Relaxed structures: AlBN2

Biaxial strain was applied to AlBN2 in the (100) plane. Positive strain is tensile. Indices refer to the conventional cell of the ordered crystal (Pm). The atoms and the rest of the lattice relaxed, so that the only stress is the imposed one.

AlBN2 (Pm), -1.5% biaxial strain in the (100) plane, relaxed in r2SCAN+rVV10 (VASP):
{"group": "Pm", "cell": {"a": 3.122, "b": 2.741, "c": 4.357, "beta": 99.95}, "sites": [["Al", "1a", 0.1134, 0, 0.9502], ["B", "1b", 0.4548, 0.5, 0.4978], ["N", "1a", 0.56, 0, 0.6801], ["N", "1b", 0.2016, 0.5, 0.2071]]}

AlBN2 (Pm), -1.5% biaxial strain in the (100) plane, relaxed in rev-vdW-DF2 (Quantum ESPRESSO):
{"group": "Pm", "cell": {"a": 3.14, "b": 2.758, "c": 4.375, "beta": 99.54}, "sites": [["Al", "1a", 0.1108, 0, 0.9503], ["B", "1b", 0.4571, 0.5, 0.4975], ["N", "1a", 0.5609, 0, 0.6784], ["N", "1b", 0.2009, 0.5, 0.2088]]}

AlBN2 (Pm), -1.5% biaxial strain in the (100) plane, relaxed in LDA (VASP):
{"group": "Pm", "cell": {"a": 3.097, "b": 2.724, "c": 4.295, "beta": 98.44}, "sites": [["Al", "1a", 0.1074, 0, 0.9499], ["B", "1b", 0.4625, 0.5, 0.4971], ["N", "1a", 0.5646, 0, 0.6764], ["N", "1b", 0.1952, 0.5, 0.2116]]}

AlBN2 (Pm), -0.75% biaxial strain in the (100) plane, relaxed in r2SCAN+rVV10 (VASP):
{"group": "Pm", "cell": {"a": 3.122, "b": 2.762, "c": 4.39, "beta": 100.8}, "sites": [["Al", "1a", 0.116, 0, 0.9506], ["B", "1b", 0.451, 0.5, 0.4988], ["N", "1a", 0.5559, 0, 0.6812], ["N", "1b", 0.2068, 0.5, 0.2046]]}

AlBN2 (Pm), -0.75% biaxial strain in the (100) plane, relaxed in rev-vdW-DF2 (Quantum ESPRESSO):
{"group": "Pm", "cell": {"a": 3.141, "b": 2.779, "c": 4.408, "beta": 100.4}, "sites": [["Al", "1a", 0.1135, 0, 0.9507], ["B", "1b", 0.4532, 0.5, 0.4986], ["N", "1a", 0.5569, 0, 0.6795], ["N", "1b", 0.2062, 0.5, 0.2063]]}

AlBN2 (Pm), -0.75% biaxial strain in the (100) plane, relaxed in LDA (VASP):
{"group": "Pm", "cell": {"a": 3.099, "b": 2.745, "c": 4.326, "beta": 99.28}, "sites": [["Al", "1a", 0.11, 0, 0.9503], ["B", "1b", 0.4584, 0.5, 0.4985], ["N", "1a", 0.5608, 0, 0.6775], ["N", "1b", 0.2006, 0.5, 0.2089]]}

AlBN2 (Pm), +0.75% biaxial strain in the (100) plane, relaxed in r2SCAN+rVV10 (VASP):
{"group": "Pm", "cell": {"a": 3.123, "b": 2.803, "c": 4.457, "beta": 102.71}, "sites": [["Al", "1a", 0.1219, 0, 0.9513], ["B", "1b", 0.443, 0.5, 0.5005], ["N", "1a", 0.5467, 0, 0.6834], ["N", "1b", 0.2182, 0.5, 0.2]]}

AlBN2 (Pm), +0.75% biaxial strain in the (100) plane, relaxed in rev-vdW-DF2 (Quantum ESPRESSO):
{"group": "Pm", "cell": {"a": 3.142, "b": 2.821, "c": 4.474, "beta": 102.29}, "sites": [["Al", "1a", 0.1196, 0, 0.9513], ["B", "1b", 0.4451, 0.5, 0.5004], ["N", "1a", 0.5479, 0, 0.6819], ["N", "1b", 0.2172, 0.5, 0.2016]]}

AlBN2 (Pm), +0.75% biaxial strain in the (100) plane, relaxed in LDA (VASP):
{"group": "Pm", "cell": {"a": 3.102, "b": 2.787, "c": 4.39, "beta": 101.13}, "sites": [["Al", "1a", 0.1159, 0, 0.9508], ["B", "1b", 0.45, 0.5, 0.5008], ["N", "1a", 0.5523, 0, 0.6798], ["N", "1b", 0.2115, 0.5, 0.2037]]}

AlBN2 (Pm), +1.5% biaxial strain in the (100) plane, relaxed in r2SCAN+rVV10 (VASP):
{"group": "Pm", "cell": {"a": 3.124, "b": 2.824, "c": 4.49, "beta": 103.77}, "sites": [["Al", "1a", 0.1251, 0, 0.9515], ["B", "1b", 0.4388, 0.5, 0.5012], ["N", "1a", 0.5414, 0, 0.6846], ["N", "1b", 0.2243, 0.5, 0.1979]]}

AlBN2 (Pm), +1.5% biaxial strain in the (100) plane, relaxed in rev-vdW-DF2 (Quantum ESPRESSO):
{"group": "Pm", "cell": {"a": 3.144, "b": 2.842, "c": 4.507, "beta": 103.32}, "sites": [["Al", "1a", 0.1229, 0, 0.9516], ["B", "1b", 0.4409, 0.5, 0.5012], ["N", "1a", 0.5428, 0, 0.6831], ["N", "1b", 0.2232, 0.5, 0.1994]]}

AlBN2 (Pm), +1.5% biaxial strain in the (100) plane, relaxed in LDA (VASP):
{"group": "Pm", "cell": {"a": 3.104, "b": 2.807, "c": 4.422, "beta": 102.13}, "sites": [["Al", "1a", 0.119, 0, 0.951], ["B", "1b", 0.4459, 0.5, 0.5017], ["N", "1a", 0.5476, 0, 0.681], ["N", "1b", 0.2172, 0.5, 0.2014]]}

AlBN2 (Pm), +1.5% biaxial strain in the (100) plane, other dimensions held, relaxed in r2SCAN+rVV10 (VASP):
{"group": "Pm", "cell": {"a": 3.124, "b": 2.824, "c": 4.49, "beta": 101.89}, "sites": [["Al", "1a", 0.1193, 0, 0.9533], ["B", "1b", 0.443, 0.5, 0.4989], ["N", "1a", 0.5464, 0, 0.6823], ["N", "1b", 0.221, 0.5, 0.2007]]}

AlBN2 (Pm), +1.5% biaxial strain in the (100) plane, other dimensions held, relaxed in rev-vdW-DF2 (Quantum ESPRESSO):
{"group": "Pm", "cell": {"a": 3.143, "b": 2.842, "c": 4.507, "beta": 101.47}, "sites": [["Al", "1a", 0.1169, 0, 0.9534], ["B", "1b", 0.4451, 0.5, 0.4988], ["N", "1a", 0.5473, 0, 0.6808], ["N", "1b", 0.2204, 0.5, 0.2022]]}

AlBN2 (Pm), +1.5% biaxial strain in the (100) plane, other dimensions held, relaxed in LDA (VASP):
{"group": "Pm", "cell": {"a": 3.102, "b": 2.807, "c": 4.424, "beta": 100.35}, "sites": [["Al", "1a", 0.113, 0, 0.9529], ["B", "1b", 0.4499, 0.5, 0.4993], ["N", "1a", 0.5514, 0, 0.6788], ["N", "1b", 0.2154, 0.5, 0.2041]]}
